Computed properties of La4NiPt3Si4 (C2)

This crystal was built from LaNiSi (I41md) by replacing 75% of the Ni by Pt in an ordered pattern.

The DFT code relaxed the cell in r2SCAN, with the DFT code's soft PAW datasets, plane waves to 500 eV, Gaussian smearing of 0.1 eV. A copy was also relaxed with PBEsol and the machine-learned potential MACE-MPA-0.

Computing times, on virtual CPUs of a shared AMD EPYC server
Method | k-points | One run
r2SCAN | 5×5×5 | 2.1 min on 1 CPU
PBEsol | 5×5×5 | 94 s on 1 CPU
MACE-MPA-0 | n/a | under 1 s on 1 CPU
PBEsol+DMFT (w2dynamics) | 6×6×6 | not given
One run is the wall time to compute the 12-atom cell from scratch, at fixed geometry with those k-points, plus any analysis of its bands, orbitals and charges, which differs between methods. DMFT's k-points and times are for primitive cells, which can have fewer atoms, and one run covers its bands and all the iterations of its loop.

The properties listed below are for a state with no moment on Ni. The density of states is a broadened average over interpolated bands, and can be 20% or more from the value at the Fermi level itself.

The crystal is monoclinic (C2). Its primitive cell in extended XYZ format, in Å:
12
Lattice="4.2823 4.224 0 4.2827 -4.2245 0 -2.1411 -2.112 -7.2233" pbc="T T T"
Si -0.002 -0.099 -6.028
Si 4.285 0.099 -6.028
Si 4.283 -2.112 -2.454
Si 4.282 2.112 -2.548
Pt 2.134 -2.1 -1.274
Pt 2.148 2.1 -1.274
Pt 4.283 -2.112 -4.908
Ni 0 -2.112 -4.878
La 8.534 -0.015 -0.001
La 4.314 0.014 -0.001
La 2.141 -4.224 -3.636
La 2.141 0 -3.617

At 0 K, r2SCAN finds no imaginary vibration at the zone centre.

Property | Method and value
Formation energy (eV/atom) | r2SCAN gives −1.122, PBEsol gives −1.045, MACE-MPA-0 gives −1.049
Volume per atom (Å³) | r2SCAN gives 21.78, PBEsol gives 21.12, MACE-MPA-0 gives 22.09
Bulk modulus (GPa) | PBEsol gives 113, MACE-MPA-0 gives 84
Density of states within 0.4 eV of E_F (states/eV per atom) | r2SCAN gives 0.64, PBEsol gives 0.70
Shear modulus (GPa) | PBEsol gives 37, MACE-MPA-0 gives 29

It has no band gap in r2SCAN, and the states at the Fermi level are mainly La d and Si p. Dynamical mean-field theory (PBEsol+DMFT in w2dynamics; U = 8.5 eV and J = 0.93 eV on Ni d; no 4f states) describes the paramagnet at 600 K. Such results depend on U and J. The paramagnet is a Fermi liquid. It has a mass enhancement of 1.0 and no large unscreened d moment.